Relaxed structures: CdZnS2

Biaxial strain was applied to CdZnS2 in the (11-20) plane. Positive strain is tensile. Indices refer to the conventional cell of the ordered crystal (P3m1). The atoms and the rest of the lattice relaxed, so that the only stress is the imposed one.

CdZnS2 (P3m1), relaxed in PBEsol (VASP):
{"group": "P3m1", "cell": {"a": 3.937, "c": 26.133}, "sites": [["Cd", "1a", 0, 0, 0.8838], ["Cd", "1c", "2/3", "1/3", 0.2497], ["Cd", "1c", "2/3", "1/3", 0.4996], ["Cd", "1c", "2/3", "1/3", 0.7494], ["S", "1a", 0, 0, 0.2113], ["S", "1a", 0, 0, 0.4612], ["S", "1a", 0, 0, 0.7112], ["S", "1a", 0, 0, 0.98], ["S", "1c", "2/3", "1/3", 0.096], ["S", "1c", "2/3", "1/3", 0.3459], ["S", "1c", "2/3", "1/3", 0.5958], ["S", "1c", "2/3", "1/3", 0.8451], ["Zn", "1a", 0, 0, 0.1227], ["Zn", "1a", 0, 0, 0.3726], ["Zn", "1a", 0, 0, 0.6226], ["Zn", "1c", "2/3", "1/3", 0.0071]]}

CdZnS2 (P3m1), +1.5% biaxial strain in the (11-20) plane, relaxed in PBEsol (VASP):
{"group": "Cm", "cell": {"a": 6.922, "b": 3.88, "c": 26.525, "beta": 90.0}, "sites": [["Cd", "2a", 0.0005, 0, 0.116], ["Cd", "2a", 0.3328, 0, 0.75], ["Cd", "2a", 0.3329, 0, 0.2503], ["Cd", "2a", 0.3329, 0, 0.5001], ["S", "2a", 0.0037, 0, 0.0205], ["S", "2a", 0.0044, 0, 0.789], ["S", "2a", 0.0044, 0, 0.2891], ["S", "2a", 0.0045, 0, 0.539], ["S", "2a", 0.329, 0, 0.1552], ["S", "2a", 0.3298, 0, 0.9044], ["S", "2a", 0.3298, 0, 0.6545], ["S", "2a", 0.3299, 0, 0.4046], ["Zn", "2a", 0.3342, 0, 0.9926], ["Zn", "2a", 0.4993, 0.5, 0.6269], ["Zn", "2a", 0.4993, 0.5, 0.8768], ["Zn", "2a", 0.4994, 0.5, 0.377]]}

CdZnS2 (P3m1), +3% biaxial strain in the (11-20) plane, relaxed in PBEsol (VASP):
{"group": "Cm", "cell": {"a": 7.024, "b": 3.83, "c": 26.917, "beta": 90.0}, "sites": [["Cd", "2a", 0.0015, 0, 0.1159], ["Cd", "2a", 0.3319, 0, 0.2501], ["Cd", "2a", 0.3323, 0, 0.5], ["Cd", "2a", 0.3323, 0, 0.7499], ["S", "2a", 0.0069, 0, 0.0208], ["S", "2a", 0.0076, 0, 0.2893], ["S", "2a", 0.0079, 0, 0.5393], ["S", "2a", 0.0079, 0, 0.7892], ["S", "2a", 0.3258, 0, 0.1555], ["S", "2a", 0.327, 0, 0.4049], ["S", "2a", 0.3271, 0, 0.6548], ["S", "2a", 0.3272, 0, 0.9046], ["Zn", "2a", 0.3355, 0, 0.9922], ["Zn", "2a", 0.4985, 0.5, 0.3766], ["Zn", "2a", 0.4986, 0.5, 0.6266], ["Zn", "2a", 0.4988, 0.5, 0.8764]]}

CdZnS2 (P3m1), +4.5% biaxial strain in the (11-20) plane, relaxed in PBEsol (VASP):
{"group": "Cm", "cell": {"a": 7.127, "b": 3.786, "c": 27.309, "beta": 90.0}, "sites": [["Cd", "2a", 0.0023, 0, 0.1159], ["Cd", "2a", 0.3303, 0, 0.25], ["Cd", "2a", 0.3313, 0, 0.4999], ["Cd", "2a", 0.3319, 0, 0.7498], ["S", "2a", 0.0096, 0, 0.2894], ["S", "2a", 0.01, 0, 0.0211], ["S", "2a", 0.0105, 0, 0.5394], ["S", "2a", 0.0112, 0, 0.7893], ["S", "2a", 0.323, 0, 0.1557], ["S", "2a", 0.3243, 0, 0.4051], ["S", "2a", 0.325, 0, 0.6551], ["S", "2a", 0.326, 0, 0.9049], ["Zn", "2a", 0.3374, 0, 0.992], ["Zn", "2a", 0.4971, 0.5, 0.3762], ["Zn", "2a", 0.4978, 0.5, 0.6262], ["Zn", "2a", 0.4989, 0.5, 0.8761]]}

CdZnS2 (P3m1), +4.5% biaxial strain in the (11-20) plane, other dimensions held, relaxed in PBEsol (VASP):
{"group": "Cm", "cell": {"a": 7.127, "b": 3.937, "c": 27.309, "beta": 90.0}, "sites": [["Cd", "2a", 0.0007, 0, 0.1168], ["Cd", "2a", 0.3318, 0, 0.2507], ["Cd", "2a", 0.3327, 0, 0.5005], ["Cd", "2a", 0.333, 0, 0.7505], ["S", "2a", 0.0049, 0, 0.2887], ["S", "2a", 0.0051, 0, 0.021], ["S", "2a", 0.0058, 0, 0.5386], ["S", "2a", 0.0061, 0, 0.7886], ["S", "2a", 0.3276, 0, 0.1552], ["S", "2a", 0.3289, 0, 0.4047], ["S", "2a", 0.3294, 0, 0.6547], ["S", "2a", 0.3298, 0, 0.9045], ["Zn", "2a", 0.3367, 0, 0.9924], ["Zn", "2a", 0.4975, 0.5, 0.3763], ["Zn", "2a", 0.498, 0.5, 0.6263], ["Zn", "2a", 0.4986, 0.5, 0.8763]]}
